BaSbAsO6 (P312)

The starting structure is a calculated one from the Alexandria database (agm005093985).

Method
HSE06: hybrid DFT (our DFT code), gave the structure
r2SCAN: meta-GGA DFT (our DFT code), relaxed for itself
SevenNet-l3i5+D3(BJ): machine-learned potential, relaxed for itself

Computing times, on virtual CPUs of a shared AMD EPYC server
Method | k-points | One run
HSE06 (our DFT code) | 5×5×4 | 67 s on 2 CPUs
r2SCAN (our DFT code) | 5×5×4 | 45 s on 1 CPU
TPSS (VASP) | 5×5×4 | not given
TM (VASP) | 5×5×4 | not given
DD-r2SCANH (VASP) | 3×3×2 | not given
HSE06+BSE (VASP) | 6×6×5 | not given
SevenNet-l3i5+D3(BJ) | n/a | under 1 s on 1 CPU
One run is the wall time to compute the 9-atom cell from scratch, at fixed geometry with those k-points, plus any analysis of its bands, orbitals and charges, which differs between methods. One run of DD-r2SCANH (VASP) leaves out the run for its permittivity. The time of a method with +BSE in its name includes its semilocal bands and screening, but not the run whose gap it borrows.

Spin-orbit coupling is left out of the properties listed below, though the crystal holds Sb.

Structure
The crystal is trigonal (P312). Its primitive cell in JSON:
{"lattice_angstrom": [[5.1061, 0.0, 0.0], [-2.5531, 4.422, 0.0], [0.0, 0.0, 5.8194]], "species": ["O", "O", "O", "O", "O", "O", "As", "Sb", "Ba"], "fractional": [[0.3958, 0.0204, 0.3165], [0.9796, 0.3754, 0.3165], [0.6246, 0.6042, 0.3165], [0.9796, 0.6042, 0.6835], [0.6246, 0.0204, 0.6835], [0.3958, 0.3754, 0.6835], [0.6667, 0.3333, 0.5], [0.3333, 0.6667, 0.5], [0.0, 0.0, 0.0]]}

Stability
At 0 K, HSE06 finds no imaginary vibration at the zone centre.

Properties
Band gap (eV): HSE06 gives 5.08, r2SCAN gives 3.90
Formation energy (eV/atom): HSE06 gives −1.855, r2SCAN gives −1.979, SevenNet-l3i5+D3(BJ) gives −1.893
Volume per atom (Å³): HSE06 gives 14.60, r2SCAN gives 14.69, SevenNet-l3i5+D3(BJ) gives 14.93
Bulk modulus (GPa): SevenNet-l3i5+D3(BJ) gives 97

In HSE06 the gap is indirect. The hybrid DD-r2SCANH in the program VASP disagrees on the band gap, giving 6.67 eV. Local-orbital PBEsol in the program CP2K disagrees on the band gap, giving 2.58 eV. Excitons were added by the Bethe-Salpeter equation (HSE06+BSE, in VASP), on PBEsol bands moved rigidly to the gap of HSE06. In tests, such excitons' binding energies lay up to 35% above those of published calculations. The ions are held still. In a polar crystal their screening weakens the real binding, at times severalfold if it is well under 1 eV. The equation's k-mesh and limited bands can put its refractive index 5% off, or 10% near the absorption edge. HSE06's gap is often 1 to 3 eV too narrow in a wide-gap crystal, and about 1 eV in a thin film, which puts the excitons too low by as much, and an index up to 15% too high. In HSE06+BSE, the lowest direct exciton's binding energy is 0.68 eV and the mean refractive index at 589 nm is 1.92. The binding energy counts from the smallest direct gap, and that exciton is dark or weak.